Relaxed structures: MgZr

The outermost plane of Mg on both faces of a (001) film of MgZr was replaced by Zn, Ag or Cd. The film has 4 atoms in its cell. They relaxed, at the in-plane lattice that an earlier step gave it.

A (001) film of MgZr, about 10 Å thick ({100} on the underlying cubic axes), relaxed in PBEsol:
4
Lattice="3.0544 0 0 0 3.0544 0 0 0 20.1583" pbc="T T F"
Mg 1.527 0 6.596
Zr 0 1.527 8.951
Zr 1.527 0 11.207
Mg 0 1.527 13.562

A (001) film of MgZr, about 10 Å thick ({100} on the underlying cubic axes), relaxed in r2SCAN:
4
Lattice="3.0544 0 0 0 3.0544 0 0 0 20.1583" pbc="T T F"
Mg 1.527 0 6.533
Zr 0 1.527 8.934
Zr 1.527 0 11.224
Mg 0 1.527 13.625

A (001) film of MgZr, about 10 Å thick ({100} on the underlying cubic axes), with Zn for the outermost Mg, relaxed in PBEsol:
4
Lattice="3.0544 0 0 0 3.0544 0 0 0 19.9653" pbc="T T F"
Zn 1.527 0 6.949
Zr 0 1.527 8.806
Zr 1.527 0 11.159
Zn 0 1.527 13.016

A (001) film of MgZr, about 10 Å thick ({100} on the underlying cubic axes), with Zn for the outermost Mg, relaxed in r2SCAN:
4
Lattice="3.0544 0 0 0 3.0544 0 0 0 19.9653" pbc="T T F"
Zn 1.527 0 6.895
Zr 0 1.527 8.784
Zr 1.527 0 11.182
Zn 0 1.527 13.07

A (001) film of MgZr, about 10 Å thick ({100} on the underlying cubic axes), with Ag for the outermost Mg, relaxed in PBEsol:
4
Lattice="3.0544 0 0 0 3.0544 0 0 0 19.9653" pbc="T T F"
Ag 1.527 0 6.822
Zr 0 1.527 8.874
Zr 1.527 0 11.091
Ag 0 1.527 13.143

A (001) film of MgZr, about 10 Å thick ({100} on the underlying cubic axes), with Ag for the outermost Mg, relaxed in r2SCAN:
4
Lattice="3.0544 0 0 0 3.0544 0 0 0 19.9653" pbc="T T F"
Ag 1.527 0 6.741
Zr 0 1.527 8.862
Zr 1.527 0 11.104
Ag 0 1.527 13.224

A (001) film of MgZr, about 10 Å thick ({100} on the underlying cubic axes), with Cd for the outermost Mg, relaxed in PBEsol:
4
Lattice="3.0544 0 0 0 3.0544 0 0 0 19.9653" pbc="T T F"
Cd 1.527 0 6.637
Zr 0 1.527 8.833
Zr 1.527 0 11.132
Cd 0 1.527 13.328

A (001) film of MgZr, about 10 Å thick ({100} on the underlying cubic axes), with Cd for the outermost Mg, relaxed in r2SCAN:
4
Lattice="3.0544 0 0 0 3.0544 0 0 0 19.9653" pbc="T T F"
Cd 1.527 0 6.565
Zr 0 1.527 8.816
Zr 1.527 0 11.149
Cd 0 1.527 13.401
